Relaxed structures: V2AlC

In V2AlC, one Al atom in 8 was replaced by Ag or Sb. All runs used one cell of 32 atoms, in which the atoms and the lattice relaxed.

Ag substituting for Al in V2AlC (P63/mmc), 1 in 8, relaxed in r2SCAN:
{"group": "P-6m2", "cell": {"a": 5.782, "c": 13.209}, "sites": [["Ag", "1a", 0, 0, 0], ["Al", "1f", "2/3", "1/3", 0.5], ["Al", "3j", 0.5006, 0.0012, 0], ["Al", "3k", 0.1663, 0.3326, 0.5], ["C", "2h", "1/3", "2/3", 0.2514], ["C", "6n", 0.3337, 0.1668, 0.2512], ["V", "2g", 0, 0, 0.336], ["V", "2i", "2/3", "1/3", 0.1672], ["V", "6n", 0.1675, 0.3351, 0.1683], ["V", "6n", 0.5003, 0.0007, 0.3367]]}

Ag substituting for Al in V2AlC (P63/mmc), 1 in 8, relaxed in PBEsol:
{"group": "P-6m2", "cell": {"a": 5.768, "c": 13.106}, "sites": [["Ag", "1a", 0, 0, 0], ["Al", "1f", "2/3", "1/3", 0.5], ["Al", "3j", 0.5008, 0.0016, 0], ["Al", "3k", 0.1663, 0.3326, 0.5], ["C", "2h", "1/3", "2/3", 0.2517], ["C", "6n", 0.3337, 0.1669, 0.2511], ["V", "2g", 0, 0, 0.3353], ["V", "2i", "2/3", "1/3", 0.1676], ["V", "6n", 0.1676, 0.3351, 0.1687], ["V", "6n", 0.5004, 0.0007, 0.336]]}

Ag substituting for Al in V2AlC (P63/mmc), 1 in 8, relaxed in r2SCAN+SOC:
{"group": "P-6m2", "cell": {"a": 5.782, "c": 13.21}, "sites": [["Ag", "1a", 0, 0, 0], ["Al", "1f", "2/3", "1/3", 0.5], ["Al", "3j", 0.5006, 0.0012, 0], ["Al", "3k", 0.1663, 0.3327, 0.5], ["C", "2h", "1/3", "2/3", 0.2514], ["C", "6n", 0.3337, 0.1668, 0.2512], ["V", "2g", 0, 0, 0.336], ["V", "2i", "2/3", "1/3", 0.1672], ["V", "6n", 0.1675, 0.335, 0.1683], ["V", "6n", 0.5003, 0.0006, 0.3367]]}

Sb substituting for Al in V2AlC (P63/mmc), 1 in 8, relaxed in r2SCAN:
{"group": "P-6m2", "cell": {"a": 5.819, "c": 13.073}, "sites": [["Al", "1f", "2/3", "1/3", 0.5], ["Al", "3j", 0.5003, 0.0007, 0], ["Al", "3k", 0.1666, 0.3333, 0.5], ["C", "2h", "1/3", "2/3", 0.2511], ["C", "6n", 0.3335, 0.1667, 0.2511], ["Sb", "1a", 0, 0, 0], ["V", "2g", 0, 0, 0.3362], ["V", "2i", "2/3", "1/3", 0.1655], ["V", "6n", 0.1672, 0.3344, 0.166], ["V", "6n", 0.5002, 0.0003, 0.3358]]}

Sb substituting for Al in V2AlC (P63/mmc), 1 in 8, relaxed in PBEsol:
{"group": "P-6m2", "cell": {"a": 5.801, "c": 12.985}, "sites": [["Al", "1f", "2/3", "1/3", 0.5], ["Al", "3j", 0.5005, 0.001, 0], ["Al", "3k", 0.1667, 0.3333, 0.5], ["C", "2h", "1/3", "2/3", 0.251], ["C", "6n", 0.3334, 0.1667, 0.251], ["Sb", "1a", 0, 0, 0], ["V", "2g", 0, 0, 0.3357], ["V", "2i", "2/3", "1/3", 0.1659], ["V", "6n", 0.1671, 0.3342, 0.1662], ["V", "6n", 0.5001, 0.0003, 0.3354]]}

Sb substituting for Al in V2AlC (P63/mmc), 1 in 8, relaxed in r2SCAN+SOC:
{"group": "P-6m2", "cell": {"a": 5.819, "c": 13.073}, "sites": [["Al", "1f", "2/3", "1/3", 0.5], ["Al", "3j", 0.5004, 0.0007, 0], ["Al", "3k", 0.1666, 0.3333, 0.5], ["C", "2h", "1/3", "2/3", 0.2511], ["C", "6n", 0.3335, 0.1667, 0.2511], ["Sb", "1a", 0, 0, 0], ["V", "2g", 0, 0, 0.3362], ["V", "2i", "2/3", "1/3", 0.1655], ["V", "6n", 0.1672, 0.3343, 0.166], ["V", "6n", 0.5001, 0.0003, 0.3358]]}
